Relaxed structures: HfNbSi2O8

A uniaxial stress strained HfNbSi2O8 along [100]. Positive strain is tensile. Indices refer to the conventional cell of the ordered crystal (P2). The atoms and the rest of the lattice relaxed, so that the only stress is the imposed one.

HfNbSi2O8 (P2), relaxed in PBE (VASP):
{"group": "P2", "cell": {"a": 5.266, "b": 5.361, "c": 5.312, "beta": 117.52}, "sites": [["Hf", "1d", 0.5, 0.245, 0.5], ["Nb", "1b", 0, 0.5094, 0.5], ["O", "2e", 0.0531, 0.2286, 0.2644], ["O", "2e", 0.0897, 0.7625, 0.805], ["O", "2e", 0.3987, 0.9828, 0.1847], ["O", "2e", 0.4398, 0.5235, 0.7374], ["Si", "1a", 0, 0.9931, 0], ["Si", "1c", 0.5, 0.7577, 0]]}

HfNbSi2O8 (P2), -1.2% uniaxial strain along [100], relaxed in PBE (VASP):
{"group": "P2", "cell": {"a": 5.203, "b": 5.378, "c": 5.312, "beta": 117.22}, "sites": [["Hf", "1d", 0.5, 0.2429, 0.5], ["Nb", "1b", 0, 0.5112, 0.5], ["O", "2e", 0.0494, 0.2299, 0.2629], ["O", "2e", 0.0901, 0.7638, 0.8046], ["O", "2e", 0.3991, 0.9816, 0.1857], ["O", "2e", 0.4429, 0.5222, 0.7385], ["Si", "1a", 0, 0.9949, 0], ["Si", "1c", 0.5, 0.756, 0]]}

HfNbSi2O8 (P2), -2.4% uniaxial strain along [100], relaxed in PBE (VASP):
{"group": "P2", "cell": {"a": 5.14, "b": 5.396, "c": 5.311, "beta": 116.89}, "sites": [["Hf", "1d", 0.5, 0.2407, 0.5], ["Nb", "1b", 0, 0.5131, 0.5], ["O", "2e", 0.0459, 0.231, 0.2615], ["O", "2e", 0.0902, 0.765, 0.8042], ["O", "2e", 0.3996, 0.9805, 0.1865], ["O", "2e", 0.4461, 0.5211, 0.7396], ["Si", "1a", 0, 0.9968, 0], ["Si", "1c", 0.5, 0.7542, 0]]}

HfNbSi2O8 (P2), -3.6% uniaxial strain along [100], relaxed in PBE (VASP):
{"group": "P2", "cell": {"a": 5.076, "b": 5.414, "c": 5.309, "beta": 116.54}, "sites": [["Hf", "1d", 0.5, 0.2383, 0.5], ["Nb", "1b", 0, 0.5151, 0.5], ["O", "2e", 0.0423, 0.2321, 0.2602], ["O", "2e", 0.0901, 0.7661, 0.8039], ["O", "2e", 0.4003, 0.9795, 0.1872], ["O", "2e", 0.4492, 0.5201, 0.7406], ["Si", "1a", 0, 0.9988, 0], ["Si", "1c", 0.5, 0.7524, 0]]}

HfNbSi2O8 (P2), -3.6% uniaxial strain along [100], other dimensions held, relaxed in PBE (VASP):
{"group": "P2", "cell": {"a": 5.076, "b": 5.361, "c": 5.271, "beta": 116.67}, "sites": [["Hf", "1d", 0.5, 0.2393, 0.5], ["Nb", "1b", 0, 0.514, 0.5], ["O", "2e", 0.0417, 0.2314, 0.2595], ["O", "2e", 0.0885, 0.7658, 0.8036], ["O", "2e", 0.4015, 0.9799, 0.1874], ["O", "2e", 0.4496, 0.5207, 0.7413], ["Si", "1a", 0, 0.998, 0], ["Si", "1c", 0.5, 0.7531, 0]]}
